Computed properties of HfSiSe4 (P-4m2)

This crystal was modelled from HfTiO4 (P-4m2; itself made from HfO2 by substitution) by replacing Ti by Sn, then replacing O by Se, then replacing Sn by Si.

How was it computed?
PBEsol: plane-wave DFT (GPAW), gave the structure
SevenNet-0: machine-learned potential, relaxed for itself
PW91: plane-wave DFT (VASP), relaxed for itself

Computing times, on virtual CPUs of a shared server
Method | k-points | One run
PBEsol (GPAW) | 8×8×5 | 82 s on 2 CPUs
PW91 (VASP) | 8×8×5 | not given
SevenNet-0 | n/a | under 1 s on 1 CPU
One run is the wall time to compute the 6-atom cell from scratch, at fixed geometry with those k-points, plus any analysis of its bands, orbitals and charges, which differs between methods.

A machine-learned potential finds that this structure, once disturbed, distorts and gains at least 246 meV per atom. The density of states is a broadened average over interpolated bands, and can be 20% or more from the value at the Fermi level itself.

What does the calculation predict?
Method | Formation energy (eV/atom) | Volume per atom (Å³) | Density of states at E_F (states/eV per atom) | Highest phonon at Γ (cm⁻¹)
PBEsol | −0.512 | 22.10 | 0.17 | n/a
SevenNet-0 | −0.540 | 22.55 | n/a | 283
PW91 | −0.491 | 23.30 | 0.17 | n/a

It has no band gap in PBEsol, and the states at the Fermi level are mainly Se p.

What is known of its stability?
At 0 K, local-orbital PBE in the program CP2K finds no imaginary vibration at the zone centre, though SevenNet-0 finds it unstable against strain.

Where are the atoms?
The crystal is tetragonal (P-4m2). Its primitive cell in POSCAR format:
HfSiSe4
1.0
4.3947 0 0
0 4.3947 0
0 0 6.8662
Se Si Hf
4 1 1
Direct
0.5 0 0.6756
0 0.5 0.8103
0 0.5 0.3244
0.5 0 0.1897
0.5 0.5 0.5
0 0 0